Relaxed structures from a DFT study of O on Se's site in GeSe (Pnma)

They can include metastable forms and reference structures, such as a clean host or a free molecule. Learned potentials proposed many of the starting structures, and made any amorphous part.

A periodic cell (Ge24OSe23), relaxed in r2SCAN+rVV10:
48
Lattice="0 -3.7969 -9.0978 0 -11.3908 0 -10.9665 0 -4.5489" pbc="T T T"
Se -9.392 -12.335 -11.518
Se -9.363 -4.708 -11.479
Se -9.285 -8.534 -11.449
Ge -6.806 -8.484 -10.849
Ge -7.006 -12.635 -10.652
Ge -6.996 -4.332 -10.619
Ge -1.359 -12.368 -9.583
Ge -1.324 -8.57 -9.603
Ge -1.334 -4.775 -9.611
O -7.642 -2.799 -9.528
Se -7.164 -10.474 -9.192
Se -7.152 -6.549 -9.179
Se -3.834 -12.405 -9.024
Se -3.802 -8.588 -9.038
Se -3.811 -4.782 -9.028
Ge -9.469 -2.83 -8.763
Ge -9.59 -10.426 -8.566
Ge -9.583 -6.633 -8.574
Ge -4.161 -10.495 -7.358
Ge -4.141 -6.698 -7.357
Ge -4.112 -2.908 -7.321
Se -9.179 -12.387 -6.983
Se -9.186 -4.666 -6.988
Se -9.259 -8.512 -6.877
Se -1.688 -10.466 -6.734
Se -1.663 -6.68 -6.743
Se -1.652 -2.872 -6.736
Ge -6.741 -12.307 -6.253
Ge -6.791 -8.491 -6.279
Ge -6.747 -4.667 -6.242
Ge -1.319 -12.354 -5.053
Ge -1.335 -8.567 -5.055
Ge -1.291 -4.779 -5.07
Se -7.15 -10.417 -4.608
Se -7.094 -6.603 -4.571
Se -3.794 -12.394 -4.482
Se -3.802 -8.594 -4.469
Se -3.768 -4.792 -4.456
Se -7.122 -2.794 -4.534
Ge -9.656 -10.442 -4.111
Ge -9.587 -6.61 -4.065
Ge -9.598 -2.852 -4.053
Ge -4.125 -10.503 -2.79
Ge -4.129 -6.7 -2.787
Ge -4.114 -2.906 -2.782
Se -1.646 -10.468 -2.181
Se -1.66 -6.681 -2.177
Se -1.642 -2.88 -2.191

A periodic cell (Ge24OSe23, charge +2), relaxed in r2SCAN+rVV10:
48
Lattice="0 -3.7969 -9.0978 0 -11.3908 0 -10.9665 0 -4.5489" pbc="T T T"
Ge -9.762 -10.475 -12.938
Se -9.443 -4.713 -11.484
Se -9.358 -8.465 -11.421
Se -9.234 -12.426 -11.275
Ge -6.61 -11.871 -11.15
Ge -6.831 -8.302 -10.995
Ge -7.265 -4.225 -10.212
Ge -1.394 -12.42 -9.628
Se -7.048 -10.235 -9.302
Se -7.102 -6.516 -9.218
Se -3.906 -12.448 -9.108
Se -3.775 -8.621 -9.09
Se -3.798 -4.821 -9.092
Ge -9.529 -10.321 -8.674
Ge -9.589 -6.662 -8.639
O -8.173 -3.628 -8.583
Ge -9.955 -2.581 -8.626
Ge -4.216 -10.526 -7.447
Ge -4.141 -6.726 -7.415
Ge -4.163 -2.949 -7.424
Se -8.949 -4.617 -7.12
Se -9.204 -12.224 -7.014
Se -9.248 -8.449 -6.919
Se -1.701 -10.5 -6.795
Se -1.678 -6.726 -6.828
Se -1.703 -2.913 -6.798
Ge -6.727 -12.273 -6.285
Ge -6.779 -8.476 -6.224
Ge -6.368 -4.619 -5.955
Ge -1.303 -4.824 -5.179
Ge -1.366 -12.383 -5.136
Ge -1.32 -8.596 -5.118
Se -7.151 -10.42 -4.606
Se -3.78 -12.431 -4.492
Se -3.774 -8.645 -4.511
Se -3.815 -4.826 -4.498
Se -7.096 -2.693 -4.492
Se -7.188 -6.639 -4.429
Ge -9.611 -2.842 -4.084
Ge -9.654 -10.394 -4.02
Ge -4.097 -6.769 -2.869
Ge -4.118 -10.541 -2.796
Ge -4.091 -2.924 -2.793
Se -1.631 -10.498 -2.247
Se -1.667 -6.716 -2.211
Se -1.602 -2.906 -2.23
Ge -1.307 -4.804 -0.552
Ge -1.306 -0.979 -0.551

A periodic cell (Ge24OSe23, charge -2), relaxed in r2SCAN+rVV10:
48
Lattice="0 -3.7969 -9.0978 0 -11.3908 0 -10.9665 0 -4.5489" pbc="T T T"
Se -9.433 -12.254 -11.507
Se -9.295 -8.486 -11.462
Se -9.228 -4.66 -11.429
Ge -6.97 -12.399 -11.191
Ge -6.801 -3.71 -11.112
Ge -6.855 -8.479 -10.737
Ge -1.375 -12.359 -9.571
Ge -1.328 -8.599 -9.599
Ge -1.382 -4.823 -9.564
Se -7.181 -10.558 -9.224
Se -7.148 -6.565 -9.178
Se -3.861 -12.438 -9.018
Se -3.811 -8.632 -9.004
Se -3.881 -4.819 -9.025
Ge -8.788 -2.823 -8.692
Ge -9.572 -10.414 -8.537
Ge -9.518 -6.683 -8.539
O -7.09 -2.797 -7.864
Ge -4.219 -10.541 -7.324
Ge -4.242 -6.745 -7.346
Ge -4.151 -2.954 -7.32
Se -9.366 -12.326 -6.934
Se -9.358 -4.735 -6.948
Se -9.285 -8.557 -6.776
Ge -6.848 -12.655 -6.688
Se -1.699 -10.486 -6.714
Se -1.706 -6.687 -6.715
Se -1.667 -2.908 -6.73
Ge -6.868 -4.535 -6.529
Ge -6.811 -8.444 -6.15
Ge -1.278 -12.385 -5.051
Ge -1.315 -8.571 -5.043
Ge -1.319 -4.805 -5.03
Se -7.104 -6.529 -4.589
Se -7.094 -2.818 -4.647
Se -3.761 -12.417 -4.472
Se -7.184 -10.449 -4.53
Se -3.816 -8.613 -4.473
Se -3.801 -4.809 -4.463
Ge -9.669 -10.42 -4.059
Ge -9.563 -6.563 -4.103
Ge -9.511 -2.755 -4.026
Ge -4.096 -10.544 -2.83
Ge -4.276 -6.735 -2.805
Ge -4.214 -2.929 -2.791
Se -1.74 -6.7 -2.16
Se -1.718 -2.898 -2.169
Se -1.656 -10.501 -2.141

A periodic cell (Ge24OSe23, charge -1, atomic moments summing to 0.5 μB), relaxed in r2SCAN+rVV10:
48
Lattice="0 -3.7969 -9.0978 0 -11.3908 0 -10.9665 0 -4.5489" pbc="T T T"
Se -9.533 -12.272 -11.508
Se -9.364 -8.452 -11.487
Se -9.35 -4.64 -11.509
Ge -7.045 -12.184 -11.246
Ge -6.986 -3.663 -11.068
Ge -6.895 -8.327 -10.855
Ge -1.347 -8.603 -9.598
Ge -1.401 -4.823 -9.571
Ge -1.442 -12.408 -9.536
Se -7.168 -10.462 -9.34
Se -7.17 -6.438 -9.248
Se -3.914 -12.462 -8.985
Se -3.828 -8.633 -9.025
Se -3.881 -4.823 -9.017
Ge -9.553 -10.407 -8.602
Ge -8.59 -2.947 -8.632
Ge -9.523 -6.654 -8.549
O -6.942 -2.894 -7.731
Ge -4.227 -10.529 -7.326
Ge -4.231 -6.752 -7.347
Ge -4.112 -2.978 -7.28
Se -9.275 -12.379 -7.052
Se -9.325 -4.737 -6.883
Se -9.191 -8.553 -6.847
Se -1.721 -10.513 -6.747
Se -1.708 -6.7 -6.734
Se -1.641 -2.916 -6.72
Ge -6.783 -12.628 -6.581
Ge -6.795 -4.512 -6.447
Ge -6.742 -8.486 -6.084
Ge -1.306 -8.6 -5.087
Ge -1.315 -12.381 -5.039
Ge -1.286 -4.83 -5.044
Se -7.238 -10.501 -4.551
Se -7.106 -2.793 -4.57
Se -3.782 -12.435 -4.473
Se -3.794 -8.619 -4.467
Se -7.097 -6.65 -4.385
Se -3.771 -4.84 -4.442
Ge -9.734 -10.397 -4.13
Ge -9.612 -6.552 -4.114
Ge -9.57 -2.75 -4.096
Ge -4.145 -10.551 -2.836
Ge -4.162 -6.736 -2.78
Ge -4.166 -2.957 -2.77
Se -1.686 -2.902 -2.178
Se -1.707 -10.505 -2.143
Se -1.695 -6.739 -2.148

A periodic cell (Ge24OSe23, charge -2), relaxed in r2SCAN+rVV10:
48
Lattice="0 -3.7969 -9.0978 0 -11.3908 0 -10.9665 0 -4.5489" pbc="T T T"
Ge -9.439 -6.476 -12.987
Se -9.201 -12.276 -11.486
Se -9.085 -8.476 -11.433
Se -8.743 -4.606 -11.417
Ge -6.627 -8.598 -10.688
Ge -6.081 -4.505 -10.52
Ge -6.936 -12.917 -10.246
Ge -1.432 -12.39 -9.665
Ge -1.473 -8.546 -9.702
Se -6.974 -6.59 -9.099
Se -3.841 -12.455 -8.969
Se -7.175 -10.425 -8.984
O -7.858 -13.708 -8.888
Se -3.844 -8.657 -8.94
Se -3.82 -4.813 -8.86
Ge -9.499 -6.439 -8.759
Ge -9.66 -10.331 -8.558
Ge -9.652 -2.613 -8.603
Ge -4.089 -10.561 -7.268
Ge -4.051 -2.929 -7.198
Ge -4.01 -6.748 -7.1
Se -9.413 -8.342 -6.974
Se -9.336 -4.607 -6.978
Se -1.456 -6.794 -6.866
Se -9.568 -12.184 -6.764
Se -1.573 -10.58 -6.77
Se -1.556 -2.94 -6.739
Ge -7.038 -12.172 -6.497
Ge -6.914 -8.416 -6.547
Ge -6.867 -4.584 -6.459
Ge -1.236 -8.655 -5.133
Ge -1.317 -4.902 -5.086
Ge -1.312 -12.47 -5.007
Se -7.154 -10.29 -4.786
Se -7.074 -6.522 -4.764
Se -3.772 -4.944 -4.746
Se -7.077 -2.72 -4.715
Se -3.877 -12.412 -4.615
Se -3.763 -8.651 -4.647
Ge -9.543 -10.434 -3.975
Ge -9.496 -6.564 -4.037
Ge -4.236 -10.541 -3.017
Ge -4.216 -6.705 -3.03
Ge -4.865 -2.678 -2.877
Se -1.782 -6.716 -2.26
Se -1.823 -10.511 -2.221
Se -2.144 -2.874 -2.194
Ge -1.412 -1.067 -0.608

A periodic cell (Ge24OSe23, charge -1, atomic moments summing to 0.5 μB), relaxed in r2SCAN+rVV10:
48
Lattice="0 -3.7969 -9.0978 0 -11.3908 0 -10.9665 0 -4.5489" pbc="T T T"
Se -9.278 -12.277 -11.514
Se -9.162 -8.495 -11.452
Se -8.858 -4.653 -11.403
Ge -6.723 -8.586 -10.754
Ge -6.251 -4.682 -10.578
Ge -6.979 -12.77 -10.356
Ge -1.402 -8.545 -9.676
Ge -1.378 -12.385 -9.643
Se -7.17 -10.429 -9.078
Se -7.016 -6.646 -9.11
O -7.783 -13.739 -9.022
Se -3.816 -12.427 -8.988
Se -3.818 -8.62 -8.984
Se -3.826 -4.802 -8.929
Ge -9.546 -6.484 -8.714
Ge -9.578 -2.621 -8.674
Ge -9.654 -10.341 -8.561
Ge -4.109 -10.527 -7.298
Ge -4.087 -2.906 -7.253
Ge -4.053 -6.749 -7.231
Se -9.325 -4.607 -7.017
Se -9.383 -8.387 -6.947
Se -9.476 -12.209 -6.816
Se -1.61 -10.528 -6.753
Se -1.543 -6.72 -6.777
Se -1.6 -2.93 -6.723
Ge -6.972 -12.215 -6.42
Ge -6.894 -8.434 -6.434
Ge -6.87 -4.606 -6.444
Ge -1.288 -8.619 -5.083
Ge -1.299 -12.43 -5.033
Ge -1.355 -4.835 -5.029
Se -7.149 -10.332 -4.716
Se -7.097 -6.535 -4.719
Se -7.09 -2.766 -4.704
Se -3.848 -12.377 -4.581
Se -3.799 -8.619 -4.577
Se -3.852 -4.869 -4.604
Ge -9.547 -6.574 -4.069
Ge -9.563 -10.455 -3.985
Ge -9.482 -2.708 -3.933
Ge -4.209 -10.505 -2.919
Ge -4.222 -6.709 -2.923
Ge -4.518 -2.794 -2.917
Se -1.753 -10.505 -2.217
Se -1.754 -6.692 -2.218
Se -1.955 -2.868 -2.222
Ge -1.37 -1.03 -0.586

A periodic cell (Ge48OSe47), relaxed in r2SCAN+rVV10:
96
Lattice="-10.9665 0 9.0978 10.9665 0 9.0978 0 11.3908 9.0978" pbc="T T T"
Se -1.634 0.937 2.315
Ge -1.352 2.832 4.017
O 3.388 0.963 4.145
Ge 1.536 0.965 4.869
Ge 1.383 4.744 5.089
Ge -4.104 0.937 6.309
Se 1.716 2.792 6.696
Se 1.644 6.649 6.796
Se -1.6 0.936 6.856
Se -1.6 4.729 6.864
Ge 4.184 2.845 7.371
Ge -1.343 2.827 8.562
Ge -1.349 6.625 8.574
Se -7.126 0.961 9.053
Se 3.879 0.964 9.093
Se -3.842 2.832 9.144
Se 7.114 2.838 9.149
Se 3.884 4.748 9.05
Se -3.851 6.621 9.152
Ge -9.644 0.962 9.604
Ge 1.374 0.963 9.638
Ge 1.381 4.75 9.622
Ge 1.387 8.546 9.605
Ge -4.122 8.521 10.85
Ge -4.102 0.937 10.853
Ge 6.835 0.936 10.85
Ge -4.115 4.724 10.853
Ge 6.844 4.739 10.852
Se -9.393 2.859 11.305
Se 1.637 2.867 11.338
Se 1.648 6.664 11.314
Se 1.575 10.457 11.308
Se -1.601 0.935 11.428
Se -1.622 4.724 11.427
Se -1.624 8.526 11.421
Ge 4.137 2.878 11.913
Ge -6.822 6.59 11.904
Ge 4.144 6.731 11.907
Ge -6.978 2.524 12.109
Ge 3.988 10.81 12.119
Ge -1.368 2.83 13.133
Ge -1.357 6.629 13.125
Ge -1.351 10.43 13.116
Se 3.876 0.962 13.61
Se -7.105 4.671 13.613
Se 3.878 4.794 13.602
Se -7.093 8.519 13.599
Se 3.861 8.641 13.616
Se -3.879 2.819 13.71
Se 7.116 2.838 13.699
Se -3.858 6.625 13.697
Se 7.111 6.639 13.699
Se -3.85 10.429 13.698
Ge 1.377 0.962 14.166
Ge 1.379 4.78 14.171
Ge 1.383 8.575 14.185
Ge -4.09 0.939 15.438
Ge -4.129 4.733 15.404
Ge 6.859 4.733 15.398
Ge -4.113 8.529 15.396
Ge 6.84 8.53 15.404
Se 1.711 10.524 15.797
Se 1.64 2.869 15.862
Se 1.64 6.667 15.891
Se -1.596 0.936 15.979
Se -1.625 4.734 15.969
Se -1.607 8.534 15.965
Se 9.343 8.525 15.974
Ge 4.139 6.654 16.449
Ge 4.134 2.858 16.453
Ge -6.823 6.664 16.455
Ge -6.834 10.459 16.454
Ge 4.179 10.477 16.468
Ge -1.349 2.841 17.677
Ge -1.351 6.635 17.67
Ge -1.345 10.435 17.661
Ge 9.617 10.422 17.677
Se 3.882 8.566 18.142
Se 3.888 4.746 18.166
Se -7.083 8.569 18.17
Se -3.844 10.435 18.242
Se 7.115 10.428 18.245
Se -3.85 6.647 18.254
Ge 1.39 4.773 18.698
Ge 1.381 8.569 18.718
Ge -4.115 8.542 19.954
Se 1.648 6.654 20.408
Se 1.639 10.448 20.436
Se -1.625 4.736 20.517
Se -1.619 8.539 20.525
Ge 4.14 10.441 21.01
Ge -1.355 6.633 22.221
Ge -1.367 10.431 22.232
Se -3.877 10.451 22.814
Ge 1.376 8.537 23.273
Se 1.639 10.448 24.961

A periodic cell (Ge48OSe47, charge -2), relaxed in r2SCAN+rVV10:
96
Lattice="-10.9665 0 9.0978 10.9665 0 9.0978 0 11.3908 9.0978" pbc="T T T"
Se -1.59 0.937 2.281
Ge -1.306 2.896 3.925
O 3.255 1.485 4.801
Ge 1.463 1.161 5.059
Ge 1.362 4.829 5.182
Ge -4.126 0.965 6.242
Se -1.641 0.941 6.877
Se -1.638 4.734 6.877
Se 1.652 6.75 6.855
Se 1.514 2.972 6.954
Ge 4.027 2.875 7.293
Ge -1.371 2.831 8.575
Ge -1.357 6.613 8.587
Se 3.875 0.962 9.04
Se 3.885 4.783 9.044
Se -7.123 0.99 9.05
Se 7.146 2.774 9.075
Se -3.878 2.856 9.156
Se -3.859 6.62 9.185
Ge 1.387 0.958 9.58
Ge 1.388 4.814 9.621
Ge -9.631 0.894 9.728
Ge 1.361 8.683 9.804
Ge 6.841 4.8 10.623
Ge -4.09 0.883 10.767
Ge 6.873 0.94 10.829
Ge -4.13 4.726 10.894
Ge -4.11 8.527 10.868
Se -1.594 0.874 11.315
Se -9.37 2.827 11.335
Se 1.637 2.868 11.287
Se -1.628 4.7 11.441
Se 1.644 6.698 11.382
Se -1.604 8.527 11.438
Se 1.906 10.509 11.42
Ge 4.146 2.846 11.845
Ge 4.155 6.659 11.918
Ge -6.862 6.559 11.952
Ge -6.961 2.31 12.445
Ge -1.414 2.749 13.096
Ge -1.36 6.603 13.143
Ge -1.309 10.454 13.115
Se 3.871 0.942 13.542
Se 7.145 2.861 13.64
Se 3.9 4.722 13.573
Se -7.105 8.546 13.577
Se 4.018 8.533 13.647
Se -3.893 2.756 13.667
Se -7.133 4.748 13.698
Se -3.853 6.621 13.713
Se 7.133 6.622 13.664
Se -3.824 10.44 13.667
Ge 1.374 0.964 14.149
Ge 1.397 4.763 14.138
Ge 1.51 8.637 14.095
Ge 6.835 4.737 15.347
Ge -4.125 0.921 15.404
Ge -4.075 8.537 15.395
Ge 6.826 8.466 15.386
Ge -4.078 4.746 15.484
Se 1.647 2.859 15.841
Se -1.541 4.627 15.816
Se 1.672 6.668 15.814
Se 1.684 10.508 15.816
Se -1.57 8.514 15.882
Se -1.615 0.875 15.951
Se 9.34 8.499 15.975
Ge 4.15 2.856 16.449
Ge 4.154 6.632 16.434
Ge -6.782 6.679 16.443
Ge -6.803 10.525 16.449
Ge 4.135 10.464 16.41
Ge -1.306 2.794 17.606
Ge -1.367 6.55 17.553
Ge -1.412 10.364 17.65
Ge 9.627 10.391 17.669
Se -3.835 6.509 17.906
Se 3.854 8.544 18.111
Se -3.942 10.485 18.098
Se 3.867 4.74 18.154
Se -7.084 8.607 18.16
Se 7.124 10.407 18.249
Ge 1.371 4.699 18.729
Ge 1.347 8.524 18.696
Ge -4.86 8.76 19.795
Se -1.634 4.774 20.404
Se 1.616 6.63 20.403
Se -1.837 8.541 20.43
Se 1.62 10.433 20.393
Ge 4.121 10.417 20.954
Ge -6.125 10.619 21.305
Ge -1.34 6.707 22.069
Ge -1.28 10.333 22.051
Se -3.819 10.412 22.82
Ge 1.371 8.572 23.282
Se 1.651 10.472 24.955

A periodic cell (Ge48OSe47, charge -1, atomic moments summing to 0.5 μB), relaxed in r2SCAN+rVV10:
96
Lattice="-10.9665 0 9.0978 10.9665 0 9.0978 0 11.3908 9.0978" pbc="T T T"
Se -1.621 0.953 2.317
Ge -1.31 2.879 3.987
O 3.336 1.389 4.723
Ge 1.531 1.111 5.026
Ge 1.341 4.79 5.152
Ge -4.127 0.986 6.295
Se 1.6 6.714 6.822
Se -1.634 0.972 6.881
Se 1.535 2.929 6.903
Se -1.648 4.77 6.886
Ge 4.039 2.871 7.323
Ge -1.373 2.869 8.583
Ge -1.36 6.655 8.59
Se 3.869 4.778 9.045
Se -7.12 0.969 9.065
Se 3.855 0.972 9.069
Se 7.104 2.856 9.142
Se -3.875 2.87 9.167
Se -3.862 6.655 9.184
Ge 1.365 0.961 9.624
Ge 1.379 4.788 9.627
Ge -9.62 0.947 9.684
Ge 1.365 8.586 9.661
Ge 6.818 4.771 10.823
Ge -4.13 0.967 10.868
Ge 6.843 0.963 10.854
Ge -4.137 4.758 10.885
Ge -4.129 8.559 10.873
Se 1.623 2.873 11.32
Se -1.616 0.966 11.431
Se -9.373 2.836 11.351
Se 1.638 6.69 11.352
Se -1.621 8.558 11.444
Se 1.734 10.46 11.379
Se -1.635 4.754 11.452
Ge 4.119 2.867 11.893
Ge 4.134 6.696 11.929
Ge 4.256 10.398 11.856
Ge -6.852 6.578 11.967
Ge -6.966 2.366 12.41
Ge -1.379 2.852 13.144
Ge -1.359 6.657 13.148
Ge -1.348 10.463 13.141
Se 3.854 0.967 13.597
Se 3.863 4.759 13.6
Se -7.115 8.551 13.612
Se 3.903 8.582 13.623
Se -3.894 2.84 13.715
Se 7.134 2.871 13.682
Se -7.142 4.735 13.696
Se -3.863 6.661 13.712
Se 7.111 6.663 13.692
Se -3.854 10.467 13.706
Ge 1.358 0.978 14.177
Ge 1.369 4.777 14.19
Ge 1.401 8.604 14.187
Ge -4.128 0.954 15.433
Ge -4.153 4.761 15.413
Ge 6.824 4.758 15.38
Ge 6.824 8.548 15.4
Ge -4.121 8.566 15.41
Se 1.679 10.511 15.847
Se 1.627 2.87 15.884
Se 1.645 6.674 15.885
Se -1.627 0.955 15.987
Se -1.639 4.754 15.971
Se 9.331 8.547 15.984
Se -1.617 8.566 15.973
Ge -6.856 6.674 16.424
Ge 4.135 10.472 16.45
Ge 4.128 2.862 16.477
Ge 4.14 6.64 16.483
Ge -6.847 10.475 16.454
Ge -1.356 2.863 17.682
Ge -1.372 6.658 17.673
Ge 9.615 10.444 17.683
Ge -1.366 10.464 17.679
Se -7.108 8.572 18.146
Se 3.871 4.741 18.193
Se -3.881 6.663 18.212
Se 3.869 8.562 18.158
Se -3.872 10.472 18.234
Se 7.109 10.449 18.259
Ge 1.369 8.549 18.73
Ge 1.376 4.728 18.758
Ge -4.21 8.583 19.923
Se 1.623 6.648 20.44
Se 1.617 10.45 20.436
Se -1.641 4.777 20.487
Se -1.66 8.577 20.516
Ge 4.114 10.444 21.002
Ge -1.351 6.673 22.191
Ge -1.364 10.454 22.221
Se -3.875 10.465 22.813
Ge 1.351 8.576 23.282
Se 1.62 10.477 24.972

A periodic cell (Ge24OSe23), relaxed in r2SCAN+rVV10:
48
Lattice="0 -3.7969 -9.0978 0 -11.3908 0 -10.9665 0 -4.5489" pbc="T T T"
Ge -9.62 -6.569 -13.005
Se -9.324 -12.347 -11.467
Se -9.246 -8.526 -11.395
Se -9.272 -4.619 -11.397
Ge -6.767 -12.567 -10.845
Ge -6.741 -4.347 -10.825
Ge -6.791 -8.457 -10.68
O -7.027 -14.154 -9.936
Ge -1.379 -12.359 -9.608
Ge -1.312 -4.687 -9.576
Ge -1.31 -8.642 -9.54
Se -3.865 -12.398 -9.067
Se -7.127 -10.482 -9.1
Se -7.191 -6.484 -9.095
Se -3.806 -4.789 -9.064
Se -3.824 -8.571 -9.05
Ge -9.581 -10.443 -8.612
Ge -9.637 -6.606 -8.605
Ge -10.4 -2.838 -8.222
Ge -4.24 -10.492 -7.408
Ge -4.167 -6.688 -7.368
Ge -4.179 -2.905 -7.382
Se -9.358 -12.312 -6.876
Se -9.322 -8.508 -6.924
Se -1.707 -10.457 -6.794
Se -1.656 -6.662 -6.776
Se -9.449 -4.731 -6.84
Se -1.701 -2.858 -6.793
Ge -6.849 -8.454 -6.385
Ge -6.921 -4.591 -6.362
Ge -6.871 -12.343 -6.299
Ge -1.338 -12.331 -5.139
Ge -1.29 -8.561 -5.102
Ge -1.33 -4.754 -5.125
Se -7.186 -10.393 -4.686
Se -7.109 -6.53 -4.695
Se -7.185 -2.794 -4.56
Se -3.8 -12.4 -4.522
Se -3.769 -8.577 -4.52
Se -3.782 -4.774 -4.508
Ge -9.672 -10.422 -4.058
Ge -9.574 -6.625 -4.004
Ge -4.153 -10.486 -2.859
Ge -4.176 -2.9 -2.86
Ge -4.182 -6.704 -2.836
Se -1.688 -10.456 -2.21
Se -1.702 -6.67 -2.181
Se -1.637 -2.869 -2.132

A periodic cell (Ge24OSe23), relaxed in r2SCAN+rVV10:
48
Lattice="0 -3.7969 -9.0978 0 -11.3908 0 -10.9665 0 -4.5489" pbc="T T T"
Ge -9.679 -10.426 -13.079
Se -9.352 -8.472 -11.452
Se -9.392 -4.695 -11.483
Se -9.297 -12.365 -11.428
Ge -6.793 -11.996 -11.129
Ge -6.851 -8.265 -10.905
Ge -6.999 -4.211 -10.488
Ge -1.4 -12.403 -9.583
Ge -1.343 -8.571 -9.594
Ge -1.357 -4.784 -9.607
Se -7.115 -10.318 -9.317
Se -7.187 -6.502 -9.15
O -7.667 -3.065 -9.215
Se -3.822 -8.613 -9.058
Se -3.891 -12.433 -9.048
Se -3.847 -4.801 -9.032
Ge -9.439 -2.932 -8.691
Ge -9.559 -10.444 -8.633
Ge -9.605 -6.631 -8.506
Ge -4.194 -10.515 -7.387
Ge -4.165 -6.726 -7.362
Ge -4.182 -2.929 -7.336
Se -9.157 -12.361 -7.021
Se -9.257 -8.569 -6.901
Se -1.711 -10.498 -6.755
Se -1.681 -6.68 -6.776
Se -9.258 -4.756 -6.803
Se -1.692 -2.882 -6.748
Ge -6.74 -12.308 -6.3
Ge -6.789 -8.504 -6.241
Ge -6.815 -4.658 -6.198
Ge -1.348 -12.378 -5.06
Ge -1.317 -8.57 -5.103
Ge -1.237 -4.788 -5.104
Se -7.114 -10.437 -4.614
Se -7.162 -2.759 -4.554
Se -3.807 -12.399 -4.47
Se -3.784 -8.6 -4.499
Se -7.141 -6.652 -4.458
Se -3.756 -4.806 -4.465
Ge -9.618 -10.44 -4.088
Ge -9.663 -2.793 -4.062
Ge -4.137 -10.503 -2.794
Ge -4.114 -6.719 -2.836
Ge -4.118 -2.923 -2.785
Se -1.653 -10.495 -2.195
Se -1.678 -6.696 -2.163
Se -1.643 -2.884 -2.188

A periodic cell (Ge24OSe23), relaxed in r2SCAN+rVV10:
48
Lattice="0 -3.7969 -9.0978 0 -11.3908 0 -10.9665 0 -4.5489" pbc="T T T"
Ge -9.677 -14.237 -13.073
Ge -9.557 -6.567 -13.032
Se -9.286 -12.391 -11.362
Se -9.22 -8.525 -11.424
Se -9.201 -4.642 -11.342
Ge -6.718 -12.509 -10.898
Ge -6.664 -4.472 -10.882
Ge -6.744 -8.463 -10.748
O -6.679 -14.218 -9.779
Ge -1.383 -12.445 -9.506
Ge -1.319 -8.689 -9.455
Ge -1.389 -4.665 -9.421
Se -3.966 -12.366 -9.192
Se -7.096 -10.514 -9.18
Se -3.934 -4.864 -9.196
Se -3.844 -8.606 -9.058
Se -7.156 -6.489 -9.149
Ge -9.548 -10.457 -8.605
Ge -9.613 -6.637 -8.574
Ge -5.422 -2.895 -8.267
Ge -10.448 -2.883 -8.215
Ge -4.254 -10.548 -7.418
Ge -4.22 -6.685 -7.41
Se -9.277 -12.353 -6.919
Se -1.708 -10.524 -6.859
Se -9.203 -8.541 -6.915
Se -1.699 -6.68 -6.826
Se -9.393 -4.768 -6.824
Se -1.928 -2.911 -6.826
Ge -6.811 -12.331 -6.288
Ge -6.736 -8.502 -6.285
Ge -6.885 -4.704 -6.281
Ge -1.255 -12.48 -5.272
Ge -1.271 -8.603 -5.186
Ge -1.338 -4.713 -5.223
Se -7.182 -10.411 -4.627
Se -7.04 -6.634 -4.556
Se -7.098 -2.804 -4.589
Se -3.688 -12.429 -4.497
Se -3.695 -8.614 -4.481
Se -3.755 -4.839 -4.492
Ge -9.525 -6.676 -3.977
Ge -4.052 -2.939 -2.854
Ge -3.992 -10.55 -2.839
Ge -4.031 -6.745 -2.757
Se -1.567 -10.509 -2.142
Se -1.558 -6.717 -2.115
Se -1.559 -2.905 -2.056

A periodic cell (Ge24OSe23, charge -2), relaxed in r2SCAN+rVV10:
48
Lattice="0 -3.7969 -9.0978 0 -11.3908 0 -10.9665 0 -4.5489" pbc="T T T"
Se -9.265 -12.348 -11.542
Se -9.152 -8.466 -11.493
Se -9.178 -4.79 -11.528
Ge -6.723 -5.388 -11.271
Ge -6.713 -7.975 -10.972
Ge -7.013 -12.808 -10.298
Ge -1.378 -12.399 -9.626
Ge -1.304 -8.615 -9.594
Se -7.213 -10.508 -9.068
O -7.8 -2.518 -9.055
Se -3.835 -12.415 -9.005
Se -3.776 -8.584 -9.018
Se -3.765 -4.809 -9.017
Se -7.11 -6.524 -8.895
Ge -9.587 -2.737 -8.669
Ge -9.639 -10.375 -8.629
Ge -9.594 -6.586 -8.596
Ge -4.175 -10.496 -7.357
Ge -4.096 -6.705 -7.331
Ge -4.083 -2.938 -7.299
Se -9.523 -12.234 -6.881
Se -9.411 -8.475 -6.884
Se -9.357 -4.68 -6.928
Se -1.685 -10.46 -6.753
Ge -7.02 -12.211 -6.66
Se -1.605 -6.691 -6.716
Se -1.601 -2.887 -6.739
Ge -6.908 -8.476 -6.484
Ge -6.882 -4.651 -6.465
Ge -1.292 -12.331 -5.071
Ge -1.372 -8.589 -5.011
Ge -1.269 -4.794 -5.048
Se -7.114 -10.432 -4.786
Se -7.263 -2.718 -4.843
Se -7.053 -6.562 -4.724
Se -3.785 -12.432 -4.516
Se -3.859 -8.589 -4.517
Se -3.766 -4.803 -4.492
Ge -9.532 -10.483 -4.104
Ge -9.473 -6.607 -4.051
Ge -9.676 -2.868 -4.109
Ge -4.396 -10.563 -2.847
Ge -4.251 -6.703 -2.827
Ge -4.026 -2.913 -2.807
Se -1.83 -10.471 -2.192
Se -1.747 -6.697 -2.19
Se -1.575 -2.902 -2.193
Ge -1.288 -0.943 -0.553
